Crystal record: Na2CaMgAs2 (P-4m2)

Na2CaMgAs2 was built from K2CaMgAs2 (P-4m2) by replacing K by Na.

VASP relaxed the cell in r2SCAN, with PBE PAW potentials (Na_pv, Mg, Ca_sv, As), a 450 eV cutoff, Gaussian smearing of 0.02 eV. That geometry also served for the hybrid HSE06 (VASP). A copy was also relaxed with PBEsol (VASP) and the machine-learned potential PET-OMat-S.

Computing times, on virtual CPUs of a shared Intel Xeon server
Method | k-points | One run
r2SCAN (VASP) | 6×6×3 | 1.9 min on 1 CPU
PBEsol (VASP) | 6×6×3 | 25 s on 1 CPU
LAK (VASP) | 6×6×3 | 4.1 min on 1 CPU
TPSSh (VASP) | 3×3×2 | 1.8 min on 1 CPU
HSE06 (VASP) | 3×3×2 | 88 s on 1 CPU
PET-OMat-S | n/a | under 1 s on 1 CPU
One run is the wall time to compute the 6-atom cell from scratch, at fixed geometry with those k-points, plus any analysis of its bands, orbitals and charges, which differs between methods.

A machine-learned potential finds that this structure, once disturbed, distorts and gains at least 17 meV per atom.

The crystal is tetragonal (P-4m2). Its primitive cell in POSCAR format:
Na2CaMgAs2
1.0
4.6635 0 0
0 4.6635 0
0 0 7.1947
Mg Na Ca As
1 2 1 2
Direct
0.5 0.5 0
0 0.5 0.3763
0.5 0 0.6237
0 0 0
0 0.5 0.7814
0.5 0 0.2186

At 0 K, PBEsol finds a vibration that is very soft or unstable, though N12 in the program VASP finds no imaginary vibration at the zone centre.

Property | Method and value
Band gap (eV) | r2SCAN gives 1.49, HSE06 gives 1.67, PBEsol gives 0.92
Formation energy (eV/atom) | r2SCAN gives −0.839, PBEsol gives −0.672, PET-OMat-S gives −0.683
Volume per atom (Å³) | r2SCAN gives 26.08, PBEsol gives 25.71, PET-OMat-S gives 26.63
Bulk modulus (GPa) | PBEsol gives 29, PET-OMat-S gives 27
Harmonic-mean electron mass (m_e) | r2SCAN gives 0.174, PBEsol gives 0.136
Shear modulus (GPa) | PBEsol gives 13, PET-OMat-S gives 10

In r2SCAN the gap is indirect; the valence edge is mainly As p; the conduction edge is mainly As s and Na s.